Monoclinic Sr3InMnO6 from first principles

The starting structure is that of Sr3InNiO6 (R-3c), with Ni replaced by Mn.

VASP relaxed the atoms and the lattice in PBE+U, with PBE PAW potentials (O, Mn_pv, Sr_sv, In_d), a 520 eV cutoff, Gaussian smearing of 0.05 eV, U = 3.9 eV on Mn d and 3×3×3 k-points along the computed cell's own vectors. r2SCAN was run once at that geometry, with no U, from the same starting spins. The spins are collinear and spin–orbit coupling is left out, so no moment has an orbital part. An atom's moment is the part within a sphere round it, so the atoms' moments needn't add up to the cell's. In a test, such moments on V to Ni lay typically 0.2 to 0.4 μB from measured ordered moments. In a test, a search of spin orders like the one below ended with antiparallel spins for three in four known antiferromagnets, and with parallel ones for seven in eight ferromagnets.

Computing times, on virtual CPUs of a shared server
Method | k-points | Work | Runs | Total CPU time
PBE+U (VASP) | 3×3×3 | 1 cell of 22 atoms, relaxed | 15 | 4.9 h
r2SCAN (VASP) | 3×3×3 | 1 cell of 22 atoms, fixed geometry | 1 | 62 min
A total includes any relaxation, mostly from another method's geometry, and further runs for band edges, spin states, other properties or references, whose cells and meshes can differ.

The PBE+U formation energy is against the pure elements, each relaxed by the same method but with no U on Mn. It includes the fitted corrections of Wang et al. (2021) that the Materials Project uses: −0.687 eV for each O and −1.668 eV for each Mn. In a test on known compounds, such values lay typically 0.05 eV per atom from measured enthalpies, and over 0.18 in one case of ten. It doesn't show whether the crystal is stable against other compounds.

The crystal is monoclinic (C2/c). Its 22-atom cell in extended XYZ format, in Å:
22
Lattice="4.8243 2.8846 3.7071 -5.0319 2.9052 3.9619 -0.086 -5.6202 3.7071" pbc="T T T"
O -3.386 -2.876 6.248
O -1.138 4.532 6.376
O 4.115 -1.273 6.258
O 0.472 1.509 4.395
O 0.852 -1.345 4.268
O -1.731 -0.117 4.532
O 3.091 3.032 5.114
O 0.843 -4.375 4.987
O -4.409 1.429 5.104
O -0.766 -1.353 6.968
O -1.147 1.502 7.095
O 1.437 0.273 6.83
Mn -0.208 5.783 7.662
Mn -0.147 0.078 5.681
Sr -1.435 -2.79 4.72
Sr -1.923 2.644 4.818
Sr 2.983 0.328 4.662
Sr 1.628 -2.487 6.544
Sr -3.278 -0.172 6.701
Sr 1.141 2.947 6.643
In -0.192 0.17 8.525
In -0.102 -0.013 2.837

Spin moments in μB, in the same order of atoms:
PBE+U: 0.05 −0.02 −0.03 −0.02 0.05 −0.03 0.05 −0.02 −0.03 −0.02 0.05 −0.03 3.83 3.83 0.00 0.00 0.00 0.00 0.00 0.00 0.01 0.01
r2SCAN: 0.07 0.00 −0.01 0.00 0.07 −0.01 0.07 0.00 −0.01 0.00 0.07 −0.01 3.70 3.70 0.00 0.00 0.00 0.00 0.00 0.00 0.01 0.01

Net spin moment of the 22-atom cell: PBE+U gives 8.00 μB, r2SCAN gives 8.01 μB
Formation energy: PBE+U gives −2.643 eV/atom
Volume: PBE+U gives 14.45 Å³ per atom

In PBE+U the state given has parallel spins, and a gap at the computed k-points. Its spins started with sizes of 5 μB on Mn. The crystal was first relaxed from a start with parallel spins, and one other pattern of signs was then tried at that geometry. The first state was taken further. The other had antiparallel spins that cancel, and lay 12 meV per atom of Mn above it. An order that wasn't tried may lie lower. While the symmetry was kept, the lowest of these states had partly filled d levels and no gap. So it was relaxed again with no symmetry, which lets the d orbitals fill otherwise. That lowered it by 31 meV per atom, and gave the structure and values here. The orders weren't compared again. Any distortions of under 0.02 Å were then averaged out. The crystal started in the space group R-3c and ended in C2/c. That change may belong to this one state at 0 K, and need not be seen in a sample.